Relaxed structures: Cu3ZnAl2

Films of Cu3ZnAl2 with (001) faces were cut to different thicknesses. Each has the bulk's composition, and bare surfaces. Indices refer to the conventional cell of the ordered crystal (Imma). On the cubic axes of the simpler crystal in which Al and Zn aren't told apart, (001) is of the type {110}. The in-plane lattice was held at the bulk's, and all atoms relaxed.

The (001) surface of Cu3ZnAl2 (Imma), 6.3 Å film, relaxed in r2SCAN:
12
Lattice="5.8396 0 0 0 4.1651 0 0 0 17.2046" pbc="T T F"
Al 1.46 2.083 6.439
Zn 4.38 2.083 6.415
Cu 0.022 0 6.545
Cu 2.898 0 6.545
Al 1.46 0 8.624
Al 4.38 0 8.581
Cu 0 2.083 8.602
Cu 2.92 2.083 8.602
Cu 2.942 0 10.659
Cu 5.818 0 10.659
Zn 1.46 2.083 10.79
Al 4.38 2.083 10.766

The (001) surface of Cu3ZnAl2 (Imma), 6.3 Å film, relaxed in PBEsol:
12
Lattice="5.8193 0 0 0 4.1611 0 0 0 17.2046" pbc="T T F"
Al 1.455 2.081 6.427
Zn 4.364 2.081 6.417
Cu 0.024 0 6.544
Cu 2.886 0 6.544
Al 1.455 0 8.629
Al 4.364 0 8.576
Cu 0 2.081 8.602
Cu 2.91 2.081 8.602
Cu 2.933 0 10.661
Cu 5.796 0 10.661
Zn 1.455 2.081 10.788
Al 4.364 2.081 10.778

The (001) surface of Cu3ZnAl2 (Imma), 12.5 Å film, relaxed in r2SCAN:
24
Lattice="5.8396 0 0 0 4.1651 0 0 0 23.4619" pbc="T T F"
Al 1.46 2.083 6.43
Cu 0.024 0 6.455
Cu 2.895 0 6.455
Zn 4.38 2.083 6.461
Al 1.46 0 8.526
Al 4.38 0 8.485
Cu 0.027 2.083 8.678
Cu 2.893 2.083 8.678
Cu 2.938 0 10.6
Cu 5.822 0 10.6
Al 4.38 2.083 10.722
Zn 1.46 2.083 10.78
Zn 1.46 0 12.682
Al 4.38 0 12.74
Cu 2.938 2.083 12.862
Cu 5.822 2.083 12.862
Cu 0.027 0 14.784
Cu 2.893 0 14.784
Al 1.46 2.083 14.936
Al 4.38 2.083 14.977
Al 1.46 0 17.032
Zn 4.38 0 17
Cu 0.024 2.083 17.007
Cu 2.895 2.083 17.007

The (001) surface of Cu3ZnAl2 (Imma), 12.5 Å film, relaxed in PBEsol:
24
Lattice="5.8193 0 0 0 4.1611 0 0 0 23.4619" pbc="T T F"
Cu 0.021 0 6.445
Cu 2.888 0 6.445
Al 1.455 2.081 6.418
Zn 4.364 2.081 6.471
Al 1.455 0 8.519
Al 4.364 0 8.475
Cu 0.033 2.081 8.69
Cu 2.876 2.081 8.69
Cu 2.929 0 10.586
Cu 5.8 0 10.586
Al 4.364 2.081 10.729
Zn 1.455 2.081 10.795
Zn 1.455 0 12.667
Al 4.364 0 12.733
Cu 2.929 2.081 12.876
Cu 5.8 2.081 12.876
Cu 0.033 0 14.772
Cu 2.876 0 14.772
Al 1.455 2.081 14.943
Al 4.364 2.081 14.987
Al 1.455 0 17.044
Zn 4.364 0 16.991
Cu 0.021 2.081 17.016
Cu 2.888 2.081 17.016

The (001) surface of Cu3ZnAl2 (Imma), 18.8 Å film, relaxed in r2SCAN:
36
Lattice="5.8396 0 0 0 4.1651 0 0 0 29.7191" pbc="T T F"
Al 1.46 2.083 6.406
Zn 4.38 2.083 6.411
Cu 0.02 0 6.507
Cu 2.9 0 6.507
Al 4.38 0 8.53
Al 1.46 0 8.567
Cu 0.017 2.083 8.618
Cu 2.903 2.083 8.618
Cu 2.928 0 10.662
Cu 5.831 0 10.662
Zn 1.46 2.083 10.708
Al 4.38 2.083 10.657
Zn 1.46 0 12.752
Al 4.38 0 12.753
Cu 2.943 2.083 12.782
Cu 5.817 2.083 12.782
Al 1.46 2.083 14.844
Cu 0 0 14.86
Cu 2.92 0 14.86
Al 4.38 2.083 14.875
Cu 0.023 2.083 16.937
Cu 2.897 2.083 16.937
Al 1.46 0 16.966
Zn 4.38 0 16.967
Zn 4.38 2.083 19.011
Cu 0.008 0 19.057
Cu 2.911 0 19.057
Al 1.46 2.083 19.062
Cu 2.937 2.083 21.101
Cu 5.823 2.083 21.101
Al 1.46 0 21.189
Al 4.38 0 21.153
Cu 2.939 0 23.212
Cu 5.82 0 23.212
Zn 1.46 2.083 23.308
Al 4.38 2.083 23.313

The (001) surface of Cu3ZnAl2 (Imma), 18.8 Å film, relaxed in PBEsol:
36
Lattice="5.8193 0 0 0 4.1611 0 0 0 29.7191" pbc="T T F"
Al 1.455 2.081 6.395
Zn 4.364 2.081 6.416
Cu 0.02 0 6.512
Cu 2.89 0 6.512
Al 4.364 0 8.531
Al 1.455 0 8.574
Cu 0.02 2.081 8.62
Cu 2.89 2.081 8.62
Cu 2.919 0 10.667
Cu 5.81 0 10.667
Zn 1.455 2.081 10.712
Al 4.364 2.081 10.657
Zn 1.455 0 12.752
Al 4.364 0 12.755
Cu 2.934 2.081 12.782
Cu 5.795 2.081 12.782
Al 1.455 2.081 14.84
Cu 0 0 14.86
Cu 2.91 0 14.86
Al 4.364 2.081 14.879
Cu 0.025 2.081 16.937
Cu 2.885 2.081 16.937
Al 1.455 0 16.965
Zn 4.364 0 16.967
Zn 4.364 2.081 19.007
Cu 0.009 0 19.052
Cu 2.901 0 19.052
Al 1.455 2.081 19.062
Al 4.364 0 21.145
Cu 2.93 2.081 21.099
Cu 5.799 2.081 21.099
Al 1.455 0 21.188
Cu 2.929 0 23.208
Cu 5.8 0 23.208
Zn 1.455 2.081 23.304
Al 4.364 2.081 23.324
